Orthorhombic BaCaAl2Bi4 from first principles

BaCaAl2Bi4 was built from BaMgBi2 (P4/nmm) by replacing 50% of the Ba by Ca in an ordered pattern, then replacing Mg by Cd, then replacing Cd by Al.

Structure relaxed by PBEsol in the program VASP. Relaxed separately: the machine-learned potential PET-OMAD-S.

Computing times, on virtual CPUs of a shared AMD EPYC server
Method | k-points | One run
PBEsol (VASP) | 5×5×5 | 4 min on 8 CPUs
HSE06 (VASP) | 3×3×3 | 34 min on 16 CPUs
PET-OMAD-S | n/a | under 1 s on 1 CPU
One run is the wall time to compute the 16-atom cell from scratch, at fixed geometry with those k-points, plus any analysis of its bands, orbitals and charges, which differs between methods.

In a related crystal, the density of states within 0.4 eV of E_F still moved on a denser k-mesh. The density of states is a broadened average over interpolated bands, and can be 20% or more from the value at the Fermi level itself.

The crystal is orthorhombic (Imma). Its primitive cell in POSCAR format:
BaCaAl2Bi4
1.0
-4.851 4.851 0
-4.6908 -4.6908 0
4.7709 -0.0801 10.2448
Al Ca Ba Bi
4 2 2 8
Direct
0.9542 0 0
0.5458 0.5 0
0.9542 0.5 0
0.5458 0 0
0.8821 0.8821 0.2643
0.6179 0.1179 0.7357
0.3726 0.3726 0.2452
0.1274 0.6274 0.7548
0.25 0.2402 0.5
0.75 0.7598 0.5
0.25 0.7598 0.5
0.75 0.2402 0.5
0.1842 0.1842 0.8685
0.6475 0.6475 0.795
0.3158 0.8158 0.1315
0.8525 0.3525 0.205

Property | PBEsol | PET-OMAD-S
Formation energy (eV/atom) | −0.375 | −0.371
Volume per atom (Å³) | 29.14 | 29.37
Bulk modulus (GPa) | n/a | 33
Density of states within 0.4 eV of E_F (states/eV per atom) | 0.43 | n/a

It has no band gap in PBEsol.

At 0 K, PET-OMAD-S finds no imaginary vibration in a supercell of 64 atoms.